Relaxed structures: NaYSSe

Films of NaYSSe with (11-20) faces were cut to different thicknesses. Each has the bulk's composition, and bare surfaces. The in-plane lattice was held at the bulk's, and all atoms relaxed.

NaYSSe (R3m), relaxed in r2SCAN+D3(BJ)-ATM:
{"group": "R3m", "cell": {"a": 4.034, "c": 20.151}, "sites": [["Na", "3a", 0, 0, 0.9991], ["S", "3a", 0, 0, 0.2446], ["Se", "3a", 0, 0, 0.7568], ["Y", "3a", 0, 0, 0.505]]}

The (11-20) surface of NaYSSe (R3m), 4.0 Å film, relaxed in HSE06:
8
Lattice="7.1948 -0.0024 0 -2.2754 6.632 0 0 0 15.0043" pbc="T T F"
Se 1.475 1.462 6.262
S 3.509 5.147 6.487
Na -1.167 3.4 6.726
Y 1.395 6.604 7.064
Y 2.533 3.288 7.94
Na -0.029 0.084 8.279
S 4.647 1.831 8.517
Se 0.337 4.778 8.742

The (11-20) surface of NaYSSe (R3m), 4.0 Å film, relaxed in PBEsol:
8
Lattice="7.1314 -0.0001 0 -2.2532 6.5674 0 0 0 15.0043" pbc="T T F"
Se 1.447 1.466 6.27
S 3.489 5.088 6.488
Na -1.148 3.357 6.701
Y 1.383 6.544 7.046
Y 2.51 3.26 7.959
Na -0.021 0.073 8.303
S 4.616 1.804 8.517
Se 0.32 4.75 8.734

The (11-20) surface of NaYSSe (R3m), 4.0 Å film, relaxed in r2SCAN:
8
Lattice="7.1702 -0.0128 0 -2.2772 6.6373 0 0 0 15.0043" pbc="T T F"
Se 1.45 1.474 6.271
S 3.503 5.136 6.489
Na -1.163 3.394 6.705
Y 1.38 6.607 7.045
Y 2.519 3.289 7.959
Na -0.024 0.075 8.3
S 4.642 1.817 8.516
Se 0.312 4.793 8.734

The (11-20) surface of NaYSSe (R3m), 4.0 Å film, relaxed in r2SCAN+D3(BJ)-ATM:
8
Lattice="7.1111 -0.0219 0 -2.2669 6.6072 0 0 0 15.0043" pbc="T T F"
Se 1.422 1.474 6.268
S 3.478 5.1 6.483
Na -1.153 3.372 6.688
Y 1.359 6.574 7.033
Y 2.493 3.271 7.971
Na -0.02 0.069 8.316
S 4.612 1.797 8.521
Se 0.288 4.778 8.736

The (11-20) surface of NaYSSe (R3m), 6.0 Å film, relaxed in HSE06:
12
Lattice="7.1948 -0.0024 0 -2.2754 6.632 0 0 0 17.0086" pbc="T T F"
Se 1.596 1.598 6.337
Na 5.858 3.454 6.523
S 3.468 4.998 6.55
Y 1.459 6.607 6.704
Na 0.032 0.043 8.504
S 4.781 1.628 8.504
Y 2.541 3.287 8.504
Se 0.185 4.93 8.504
Y 1.459 6.607 10.304
Na 5.858 3.454 10.485
S 3.468 4.998 10.459
Se 1.596 1.598 10.672

The (11-20) surface of NaYSSe (R3m), 6.0 Å film, relaxed in PBEsol:
12
Lattice="7.1314 -0.0001 0 -2.2532 6.5674 0 0 0 17.0086" pbc="T T F"
Se 1.548 1.609 6.36
Na 5.872 3.365 6.521
S 3.441 4.955 6.556
Y 1.432 6.553 6.709
Na 0.018 0.042 8.504
S 4.728 1.61 8.504
Y 2.525 3.279 8.504
Se 0.173 4.9 8.504
Y 1.432 6.553 10.299
Na 5.872 3.365 10.488
S 3.441 4.955 10.452
Se 1.548 1.609 10.649

The (11-20) surface of NaYSSe (R3m), 6.0 Å film, relaxed in r2SCAN:
12
Lattice="7.1702 -0.0128 0 -2.2772 6.6373 0 0 0 17.0086" pbc="T T F"
Se 1.557 1.606 6.344
Na 5.879 3.406 6.521
S 3.456 5.004 6.545
Y 1.434 6.615 6.695
Na 0.021 0.038 8.504
S 4.762 1.626 8.504
Y 2.527 3.3 8.504
Se 0.163 4.943 8.504
Y 1.434 6.615 10.314
Na 5.879 3.406 10.487
S 3.456 5.004 10.463
Se 1.557 1.606 10.665

The (11-20) surface of NaYSSe (R3m), 6.0 Å film, relaxed in r2SCAN+D3(BJ)-ATM:
12
Lattice="7.1111 -0.0219 0 -2.2669 6.6072 0 0 0 17.0086" pbc="T T F"
Se 1.517 1.605 6.346
Na 5.858 3.355 6.515
S 3.43 4.979 6.542
Y 1.407 6.585 6.692
Na 0.016 0.037 8.504
S 4.724 1.615 8.504
Y 2.503 3.291 8.504
Se 0.141 4.923 8.504
Y 1.407 6.585 10.317
Na 5.858 3.355 10.494
S 3.43 4.979 10.467
Se 1.517 1.605 10.663

The (11-20) surface of NaYSSe (R3m), 8.0 Å film, relaxed in HSE06:
16
Lattice="7.1948 -0.0024 0 -2.2754 6.632 0 0 0 19.0128" pbc="T T F"
Se 1.543 1.619 6.283
S 3.467 5.054 6.496
Na 6.008 3.337 6.643
Y 3.687 -0.001 6.825
Na -0.001 0.03 8.268
Y 2.55 3.325 8.259
S 4.71 1.638 8.548
Se 0.206 4.96 8.574
Se 1.344 1.644 10.439
S 3.572 4.954 10.465
Na -1.139 3.346 10.745
Y 3.687 0.009 10.754
Y 2.549 3.315 12.188
Na 7.146 0.021 12.37
S 4.605 1.738 12.517
Se 0.405 4.935 12.729

The (11-20) surface of NaYSSe (R3m), 8.0 Å film, relaxed in PBEsol:
16
Lattice="7.1314 -0.0001 0 -2.2532 6.5674 0 0 0 19.0128" pbc="T T F"
Se 1.517 1.61 6.316
S 3.445 5.002 6.511
Na 5.964 3.3 6.645
Y 3.653 0.002 6.845
Na -0.007 0.026 8.294
Y 2.532 3.298 8.278
S 4.677 1.619 8.569
Se 0.2 4.917 8.59
Se 1.326 1.634 10.423
S 3.551 4.903 10.444
Y 3.659 0.014 10.734
Na -1.134 3.31 10.719
Y 2.526 3.286 12.168
Na 7.09 0.017 12.368
S 4.572 1.718 12.502
Se 0.391 4.894 12.697

The (11-20) surface of NaYSSe (R3m), 8.0 Å film, relaxed in r2SCAN:
16
Lattice="7.1702 -0.0128 0 -2.2772 6.6373 0 0 0 19.0128" pbc="T T F"
Se 1.517 1.615 6.29
S 3.463 5.051 6.495
Na 5.987 3.326 6.628
Y 3.675 -0.004 6.813
Na -0.005 0.026 8.295
Y 2.534 3.323 8.26
S 4.704 1.633 8.545
Se 0.189 4.964 8.567
Se 1.327 1.645 10.446
S 3.565 4.952 10.468
Na -1.143 3.345 10.718
Y 3.673 0.005 10.753
Y 2.536 3.314 12.2
Na 7.125 0.007 12.385
S 4.602 1.732 12.518
Se 0.379 4.934 12.723

The (11-20) surface of NaYSSe (R3m), 8.0 Å film, relaxed in r2SCAN+D3(BJ)-ATM:
16
Lattice="7.1111 -0.0219 0 -2.2669 6.6072 0 0 0 19.0128" pbc="T T F"
Se 1.487 1.607 6.296
S 3.44 5.02 6.496
Na 5.937 3.298 6.623
Y 3.645 -0.008 6.812
Na -0.007 0.025 8.311
Y 2.51 3.305 8.268
S 4.674 1.62 8.551
Se 0.17 4.94 8.571
Se 1.304 1.636 10.442
S 3.54 4.923 10.462
Y 3.643 0.001 10.745
Na -1.14 3.329 10.702
Y 2.512 3.296 12.201
Na 7.071 -0.005 12.39
S 4.574 1.717 12.517
Se 0.354 4.911 12.717
